Magnetic moments of ZrV6Ge4Si2 (P6/mmm)

The starting structure is that of ZrMn6Ge6 (P6/mmm), with Mn replaced by V, and the Ge on one of its sites replaced by Si.

VASP relaxed the atoms and the lattice in PBE, with PBE PAW potentials (Si, V_pv, Ge_d, Zr_sv), a 520 eV cutoff, Gaussian smearing of 0.1 eV and 6×6×3 k-points along the computed cell's own vectors. The spins are collinear and spin–orbit coupling is left out, so no moment has an orbital part. An atom's moment is the part within a sphere round it, so the atoms' moments needn't add up to the cell's.

Computing times, on virtual CPUs of a shared server
Method | k-points | Work | Runs | Total CPU time
PBE (VASP) | 6×6×3 | 1 cell of 13 atoms, relaxed | 5 | 2.9 h
A total includes any relaxation, mostly from another method's geometry, and further runs for band edges, spin states, other properties or references, whose cells and meshes can differ.

The PBE formation energy is against the pure elements, each relaxed by the same method, and has no fitted corrections. In a test on known compounds, such values lay typically 0.05 eV per atom from measured enthalpies, and over 0.18 in one case of ten. It doesn't show whether the crystal is stable against other compounds.

The crystal is hexagonal, P6/mmm (No. 191), with a = 5.170 Å, c = 8.348 Å. These and the sites are of the conventional cell, and the computed one has 13 atoms.

Element | Site | Position | Spin moment in PBE (μB)
Si | 2c | 1/3, 2/3, 0 | 0.00
V | 6i | 0, 1/2, 0.2469 | 0.00
Ge | 2e | 0, 0, 0.1575 | 0.00
Ge | 2d | 1/3, 2/3, 1/2 | 0.00
Zr | 1b | 0, 0, 1/2 | 0.00

Net spin moment of the 13-atom cell: PBE gives 0.00 μB
Formation energy: PBE gives −0.468 eV/atom
Volume: PBE gives 14.86 Å³ per atom

In PBE the state given has no atom with a moment of 0.1 μB or more, and no gap or one of under 0.1 eV. Its spins started with sizes of 2.5 μB on V. The crystal was first relaxed from a start with parallel spins, and two other patterns of signs were then tried at that geometry. Both ended with much the same moments as the first. An order that wasn't tried may lie lower. The relaxation kept the symmetry of the atoms and their starting spins. Any distortions of under 0.02 Å were then averaged out.